Relaxed structures: ZrNbV2Ge2

In ZrNbV2Ge2, one Nb atom in 4 was replaced by Cr or Hf. All runs used one cell of 24 atoms, in which the atoms and the lattice relaxed.

Cr substituting for Nb in ZrNbV2Ge2 (P4mm), 1 in 4, spin-polarized, relaxed in r2SCAN (VASP):
{"group": "I4mm", "cell": {"a": 7.304, "c": 14.421}, "sites": [["Cr", "2a", 0, 0, 0.3917], ["Ge", "2a", 0, 0, 0.1924], ["Ge", "2a", 0, 0, 0.6926], ["Ge", "4b", 0, 0.5, 0.193], ["Ge", "8c", 0.2481, 0.2481, 0.4399], ["Nb", "2a", 0, 0, 0.8893], ["Nb", "4b", 0, 0.5, 0.387], ["V", "8d", 0, 0.2494, 0.0655], ["V", "8d", 0, 0.2502, 0.5669], ["Zr", "8c", 0.2493, 0.2493, 0.7493]]}

Cr substituting for Nb in ZrNbV2Ge2 (P4mm), 1 in 4, spin-polarized, relaxed in PBEsol (VASP):
{"group": "I4mm", "cell": {"a": 7.226, "c": 14.311}, "sites": [["Cr", "2a", 0, 0, 0.3913], ["Ge", "2a", 0, 0, 0.1938], ["Ge", "2a", 0, 0, 0.6936], ["Ge", "4b", 0, 0.5, 0.1932], ["Ge", "8c", 0.246, 0.246, 0.4393], ["Nb", "2a", 0, 0, 0.8893], ["Nb", "4b", 0, 0.5, 0.3868], ["V", "8d", 0, 0.2494, 0.5668], ["V", "8d", 0, 0.2497, 0.0655], ["Zr", "8c", 0.2499, 0.2499, 0.7495]]}

Hf substituting for Nb in ZrNbV2Ge2 (P4mm), 1 in 4, relaxed in r2SCAN (VASP):
{"group": "I4mm", "cell": {"a": 7.317, "c": 14.507}, "sites": [["Ge", "2a", 0, 0, 0.1923], ["Ge", "2a", 0, 0, 0.692], ["Ge", "4b", 0, 0.5, 0.1923], ["Ge", "8c", 0.2478, 0.2478, 0.9409], ["Hf", "2a", 0, 0, 0.3881], ["Nb", "2a", 0, 0, 0.8868], ["Nb", "4b", 0, 0.5, 0.3869], ["V", "8d", 0, 0.2492, 0.0665], ["V", "8d", 0, 0.2507, 0.5663], ["Zr", "8c", 0.2489, 0.2489, 0.75]]}

Hf substituting for Nb in ZrNbV2Ge2 (P4mm), 1 in 4, relaxed in PBEsol (VASP):
{"group": "I4mm", "cell": {"a": 7.264, "c": 14.396}, "sites": [["Ge", "2a", 0, 0, 0.1923], ["Ge", "2a", 0, 0, 0.6924], ["Ge", "4b", 0, 0.5, 0.1929], ["Ge", "8c", 0.2477, 0.2477, 0.9407], ["Hf", "2a", 0, 0, 0.3879], ["Nb", "2a", 0, 0, 0.8868], ["Nb", "4b", 0, 0.5, 0.3872], ["V", "8d", 0, 0.2494, 0.0666], ["V", "8d", 0, 0.2508, 0.5663], ["Zr", "8c", 0.2491, 0.2491, 0.7496]]}
